Relaxed structures: SrCuO2

In SrCuO2, one Cu atom in 8 was replaced by Ni or Se. All runs used one cell of 32 atoms, in which the atoms and the lattice relaxed.

Ni substituting for Cu in SrCuO2 (P4/mmm), 1 in 8, spin-polarized, relaxed in r2SCAN:
{"group": "I4/mmm", "cell": {"a": 7.788, "c": 13.824}, "sites": [["Cu", "2b", 0, 0, 0.5], ["Cu", "4c", 0, 0.5, 0], ["Cu", "4d", 0, 0.5, 0.25], ["Cu", "4e", 0, 0, 0.2504], ["Ni", "2a", 0, 0, 0], ["O", "8i", 0, 0.246, 0], ["O", "8j", 0, 0.2499, 0.5], ["O", "16n", 0, 0.2503, 0.2508], ["Sr", "16m", 0.2485, 0.2485, 0.1249]]}

Ni substituting for Cu in SrCuO2 (P4/mmm), 1 in 8, spin-polarized, relaxed in PBEsol (doubtful):
{"group": "I4/mmm", "cell": {"a": 7.752, "c": 13.718}, "sites": [["Cu", "2b", 0, 0, 0.5], ["Cu", "4c", 0, 0.5, 0], ["Cu", "4d", 0, 0.5, 0.25], ["Cu", "4e", 0, 0, 0.2498], ["Ni", "2a", 0, 0, 0], ["O", "8i", 0, 0.2452, 0], ["O", "8j", 0, 0.2491, 0.5], ["O", "16n", 0, 0.2503, 0.2504], ["Sr", "16m", 0.2495, 0.2495, 0.1253]]}

Ni substituting for Cu in SrCuO2 (P4/mmm), 1 in 8, spin-polarized, relaxed in r2SCAN+rVV10:
{"group": "I4/mmm", "cell": {"a": 7.767, "c": 13.732}, "sites": [["Cu", "2a", 0, 0, 0], ["Cu", "4c", 0, 0.5, 0], ["Cu", "4d", 0, 0.5, 0.25], ["Cu", "4e", 0, 0, 0.2496], ["Ni", "2b", 0, 0, 0.5], ["O", "8i", 0, 0.2498, 0], ["O", "8j", 0, 0.246, 0.5], ["O", "16n", 0, 0.2503, 0.2492], ["Sr", "16m", 0.2486, 0.2486, 0.3751]]}

Se substituting for Cu in SrCuO2 (P4/mmm), 1 in 8, relaxed in r2SCAN:
{"group": "I4/mmm", "cell": {"a": 7.863, "c": 13.812}, "sites": [["Cu", "2a", 0, 0, 0], ["Cu", "4c", 0, 0.5, 0], ["Cu", "4d", 0, 0.5, 0.25], ["Cu", "4e", 0, 0, 0.2507], ["O", "8i", 0, 0.2463, 0], ["O", "8j", 0, 0.2596, 0.5], ["O", "16n", 0, 0.2506, 0.2497], ["Se", "2b", 0, 0, 0.5], ["Sr", "16m", 0.249, 0.249, 0.1274]]}

Se substituting for Cu in SrCuO2 (P4/mmm), 1 in 8, relaxed in PBEsol:
{"group": "I4/mmm", "cell": {"a": 7.819, "c": 13.712}, "sites": [["Cu", "2a", 0, 0, 0], ["Cu", "4c", 0, 0.5, 0], ["Cu", "4d", 0, 0.5, 0.25], ["Cu", "4e", 0, 0, 0.2518], ["O", "8i", 0, 0.2468, 0], ["O", "8j", 0, 0.2591, 0.5], ["O", "16n", 0, 0.2506, 0.25], ["Se", "2b", 0, 0, 0.5], ["Sr", "16m", 0.2485, 0.2485, 0.1275]]}

Se substituting for Cu in SrCuO2 (P4/mmm), 1 in 8, relaxed in r2SCAN+rVV10:
{"group": "I4/mmm", "cell": {"a": 7.841, "c": 13.715}, "sites": [["Cu", "2a", 0, 0, 0], ["Cu", "4c", 0, 0.5, 0], ["Cu", "4d", 0, 0.5, 0.25], ["Cu", "4e", 0, 0, 0.2508], ["O", "8i", 0, 0.2467, 0], ["O", "8j", 0, 0.2594, 0.5], ["O", "16n", 0, 0.2506, 0.2497], ["Se", "2b", 0, 0, 0.5], ["Sr", "16m", 0.2489, 0.2489, 0.1273]]}
